Computed properties of Mn2CuGa (P4/mmm)

Mn2CuGa was built from Mn2ZnGa (P4/mmm) by replacing Zn by Cu.

The geometry is from PBEsol (VASP, 500 eV cutoff) under symmetry constraints. Single-point runs followed with MS-B86bl (VASP). Values from the machine-learned potential PET-OMat-S and r2SCAN (GPAW) follow a separate relaxation.

Computing times, on virtual CPUs of a shared AMD EPYC server
Method | k-points | One run
PBEsol (VASP) | 10×10×11 | not given
MS-B86bl (VASP) | 10×10×11 | not given
r2SCAN (GPAW) | 10×10×11 | 3.3 min on 8 CPUs
RPA@PBEsol (VASP) | n/a | not given
PET-OMat-S | n/a | under 1 s on 1 CPU
PBEsol+DMFT (w2dynamics) | 16×16×16 | not given
One run is the wall time to compute the 4-atom cell from scratch, at fixed geometry with those k-points, plus any analysis of its bands, orbitals and charges, which differs between methods. The RPA's time for a cell covers about twenty starts of its program, on the primitive cell and several k-meshes, which count as one run. DMFT's k-points and times are for primitive cells, which can have fewer atoms, and one run covers its bands and all the iterations of its loop.

The formation energy's elemental references include antiferromagnetic fcc Mn. The Fermi velocity is from interpolated bands, which at times puts it 10 to 20% too low. MS-B86bl is a meta-GGA “made simple”, meant for molecules on metals. The density of states is a broadened average over interpolated bands, and can be 20% or more from the value at the Fermi level itself. Bulk Mn2CuGa was computed with parallel spins. At its relaxed geometry under PBEsol, the lower of two antiparallel starts ends about 45 meV per magnetic atom higher, and no other order was tried.

The crystal is tetragonal (P4/mmm). Its primitive cell in POSCAR format:
Mn2CuGa
1.0
3.7062 0 0
0 3.7062 0
0 0 3.605
Mn Cu Ga
2 1 1
Direct
0 0.5 0.5
0.5 0 0.5
0 0 0
0.5 0.5 0

Property | PBEsol | PET-OMat-S | MS-B86bl | r2SCAN
Formation energy (eV/atom) | 0.013 | −0.042 | n/a | n/a
Spin moment per atom (μB) | 1.37 | n/a | 1.51 | 1.87
Volume per atom (Å³) | 12.38 | 13.07 | n/a | n/a
Bulk modulus (GPa) | n/a | 105 | n/a | n/a
Density of states at E_F (states/eV per atom) | 0.85 | n/a | 0.73 | 0.46
Mean Fermi velocity (10⁵ m/s) | 2.8 | n/a | 3.0 | 5.6

It has no band gap in PBEsol, and the states at the Fermi level are mainly Mn d. Dynamical mean-field theory (PBEsol+DMFT in w2dynamics; U = 9.4 eV and J = 0.98 eV on Cu d; U = 6 eV and J = 0.76 eV on Mn d) describes the paramagnet at 600 K. Such results depend on U and J. The paramagnet is a bad metal, in which d electrons of Mn scatter too strongly to form quasiparticles, so it has no mass enhancement. It has unscreened d moments of up to 2.9 μB.

At 0 K, PET-OMat-S finds no imaginary vibration in a supercell of 32 atoms. The RPA's numerical error is about 5 meV per atom in a crystal with a clear gap and 15 in one without (40 in a magnetic metal), or at times three times that, so it doesn't resolve smaller differences. Its formation energies count from magnetic elements whose own energies can be 0.1 to 0.2 eV per atom off. In RPA@PBEsol (VASP), at the PBEsol geometry and so with some strain energy, this crystal's formation energy from the elements is −0.073 eV/atom.